Zr4InC2Se (P-6m2)

The starting structure is a calculated one from the Open Quantum Materials Database.

Method
Structure relaxed by r2SCAN in our DFT code. Relaxed separately: PBEsol (our DFT code) and the machine-learned potential SevenNet-0.

Computing times, on virtual CPUs of a shared AMD EPYC server
Method | k-points | One run
r2SCAN (our DFT code) | 13×13×3 | 58 s on 1 CPU
PBEsol (our DFT code) | 13×13×3 | 42 s on 1 CPU
r2SCAN+rVV10 (VASP) | 13×13×3 | not given
HSE06 (our DFT code) | 11×11×3 | 65 s on 6 CPUs
SevenNet-0 | n/a | under 1 s on 1 CPU
One run is the wall time to compute the 8-atom cell from scratch, at fixed geometry with those k-points, plus any analysis of its bands, orbitals and charges, which differs between methods.

The formation energy's elemental references include diamond-cubic C. The resistivity is only the part that phonons cause in a perfect, ordered crystal, by the Boltzmann equation with harmonic phonons and no thermal expansion. In tests, half of 74 compounds measured 1.1 to 2 times r2SCAN's value, or 1.2 to 2.1 times PBEsol's, in part from their defects. A quarter measured more, carbides often several times as much, and a few about a third less than was computed. The mean over directions is the inverse of the mean conductivity, and is near a polycrystal's value.

Properties
Method | Formation energy (eV/atom) | Volume per atom (Å³) | Resistivity from phonons at 300 K (mean over directions), in μΩ cm | Bulk modulus (GPa)
r2SCAN | −1.143 | 17.48 | 18.7 | n/a
PBEsol | −1.057 | 16.97 | 17.7 | 143
SevenNet-0 | −0.968 | 17.65 | n/a | 125

It has no band gap in r2SCAN, and the states at the Fermi level are mainly Zr d. It has none in HSE06 either.

Stability
At 0 K, r2SCAN finds no imaginary vibration in a supercell of 256 atoms.

Structure
The crystal is hexagonal (P-6m2). Its primitive cell in POSCAR format:
Zr4InC2Se
1.0
3.421 0 0
-1.7105 2.9627 0
0 0 13.7944
C Se Zr In
2 1 4 1
Direct
0.6667 0.3333 0.2689
0.6667 0.3333 0.7311
0.3333 0.6667 0.5
0 0 0.3582
0 0 0.6418
0.3333 0.6667 0.181
0.3333 0.6667 0.819
0 0 0